Relaxed structures: YMo2Si2C

In YMo2Si2C, one Si atom in 16 was replaced by Ga or Ge. All runs used one cell of 48 atoms, in which the atoms and the lattice relaxed.

YMo2Si2C (P4/mmm), relaxed in HSE06:
{"group": "P4/mmm", "cell": {"a": 4.177, "c": 5.285}, "sites": [["C", "1b", 0, 0, 0.5], ["Mo", "2e", 0, 0.5, 0.5], ["Si", "2h", 0.5, 0.5, 0.2202], ["Y", "1a", 0, 0, 0]]}

Ga substituting for Si in YMo2Si2C (P4/mmm), 1 in 16, relaxed in r2SCAN:
{"group": "I4mm", "cell": {"a": 11.888, "c": 10.604}, "sites": [["C", "8d", 0, 0.2491, 0.2503], ["C", "8d", 0, 0.2502, 0.7506], ["Ga", "2a", 0, 0, 0.1046], ["Mo", "8c", 0.1254, 0.1254, 0.7481], ["Mo", "8c", 0.1262, 0.1262, 0.2544], ["Mo", "16e", 0.1249, 0.3751, 0.7498], ["Si", "2a", 0, 0, 0.3892], ["Si", "2a", 0, 0, 0.6099], ["Si", "2a", 0, 0, 0.8828], ["Si", "4b", 0, 0.5, 0.1103], ["Si", "4b", 0, 0.5, 0.3893], ["Si", "8c", 0.2492, 0.2492, 0.1107], ["Si", "8c", 0.2494, 0.2494, 0.8896], ["Y", "8d", 0, 0.2507, 0.9997], ["Y", "8d", 0, 0.2507, 0.5006]]}

Ga substituting for Si in YMo2Si2C (P4/mmm), 1 in 16, relaxed in PBEsol:
{"group": "I4mm", "cell": {"a": 11.815, "c": 10.529}, "sites": [["C", "8d", 0, 0.2491, 0.2503], ["C", "8d", 0, 0.2502, 0.7505], ["Ga", "2a", 0, 0, 0.105], ["Mo", "8c", 0.1253, 0.1253, 0.7482], ["Mo", "8c", 0.1262, 0.1262, 0.2545], ["Mo", "16e", 0.1249, 0.3751, 0.2498], ["Si", "2a", 0, 0, 0.3889], ["Si", "2a", 0, 0, 0.6101], ["Si", "2a", 0, 0, 0.8827], ["Si", "4b", 0, 0.5, 0.1106], ["Si", "4b", 0, 0.5, 0.389], ["Si", "8c", 0.2491, 0.2491, 0.111], ["Si", "8c", 0.2492, 0.2492, 0.8893], ["Y", "8d", 0, 0.2508, 0.5006], ["Y", "8d", 0, 0.251, 0.9995]]}

Ga substituting for Si in YMo2Si2C (P4/mmm), 1 in 16, relaxed in HSE06:
{"group": "I4mm", "cell": {"a": 11.816, "c": 10.599}, "sites": [["C", "8d", 0, 0.2491, 0.2511], ["C", "8d", 0, 0.2502, 0.7512], ["Ga", "2a", 0, 0, 0.1046], ["Mo", "8c", 0.1254, 0.1254, 0.7477], ["Mo", "8c", 0.1262, 0.1262, 0.2546], ["Mo", "16e", 0.1249, 0.3751, 0.7497], ["Si", "2a", 0, 0, 0.3892], ["Si", "2a", 0, 0, 0.6092], ["Si", "2a", 0, 0, 0.8828], ["Si", "4b", 0, 0.5, 0.1099], ["Si", "4b", 0, 0.5, 0.3895], ["Si", "8c", 0.2491, 0.2491, 0.1102], ["Si", "8c", 0.2493, 0.2493, 0.8898], ["Y", "8d", 0, 0.2507, 0.5005], ["Y", "8d", 0, 0.2508, 0.9994]]}

Ge substituting for Si in YMo2Si2C (P4/mmm), 1 in 16, relaxed in r2SCAN:
{"group": "I4mm", "cell": {"a": 11.891, "c": 10.591}, "sites": [["C", "8d", 0, 0.2497, 0.249], ["C", "8d", 0, 0.2503, 0.7486], ["Ge", "2a", 0, 0, 0.1048], ["Mo", "8c", 0.1254, 0.1254, 0.7495], ["Mo", "8c", 0.1255, 0.1255, 0.2528], ["Mo", "16e", 0.1249, 0.375, 0.7505], ["Si", "2a", 0, 0, 0.3908], ["Si", "2a", 0, 0, 0.6109], ["Si", "2a", 0, 0, 0.8828], ["Si", "4b", 0, 0.5, 0.1109], ["Si", "4b", 0, 0.5, 0.3899], ["Si", "8c", 0.2496, 0.2496, 0.1111], ["Si", "8c", 0.2497, 0.2497, 0.8903], ["Y", "8d", 0, 0.2502, 0.5002], ["Y", "8d", 0, 0.2515, 0.9998]]}

Ge substituting for Si in YMo2Si2C (P4/mmm), 1 in 16, relaxed in PBEsol:
{"group": "I4mm", "cell": {"a": 11.822, "c": 10.511}, "sites": [["C", "8d", 0, 0.2497, 0.2493], ["C", "8d", 0, 0.2502, 0.7489], ["Ge", "2a", 0, 0, 0.1055], ["Mo", "8c", 0.1253, 0.1253, 0.7494], ["Mo", "8c", 0.1255, 0.1255, 0.2526], ["Mo", "16e", 0.1249, 0.375, 0.7504], ["Si", "2a", 0, 0, 0.3903], ["Si", "2a", 0, 0, 0.6111], ["Si", "2a", 0, 0, 0.8827], ["Si", "4b", 0, 0.5, 0.1112], ["Si", "4b", 0, 0.5, 0.3895], ["Si", "8c", 0.2495, 0.2495, 0.1114], ["Si", "8c", 0.2497, 0.2497, 0.8899], ["Y", "8d", 0, 0.2503, 0.5002], ["Y", "8d", 0, 0.2515, 0.9998]]}

Ge substituting for Si in YMo2Si2C (P4/mmm), 1 in 16, relaxed in HSE06:
{"group": "I4mm", "cell": {"a": 11.815, "c": 10.595}, "sites": [["C", "8d", 0, 0.2497, 0.2459], ["C", "8d", 0, 0.2503, 0.7459], ["Ge", "2a", 0, 0, 0.1057], ["Mo", "8c", 0.1253, 0.1253, 0.7502], ["Mo", "8c", 0.1255, 0.1255, 0.2535], ["Mo", "16e", 0.1249, 0.375, 0.7512], ["Si", "2a", 0, 0, 0.3915], ["Si", "2a", 0, 0, 0.6109], ["Si", "2a", 0, 0, 0.8842], ["Si", "4b", 0, 0.5, 0.1111], ["Si", "4b", 0, 0.5, 0.3909], ["Si", "8c", 0.2495, 0.2495, 0.1113], ["Si", "8c", 0.2497, 0.2497, 0.8913], ["Y", "8d", 0, 0.2501, 0.5004], ["Y", "8d", 0, 0.2514, 0]]}
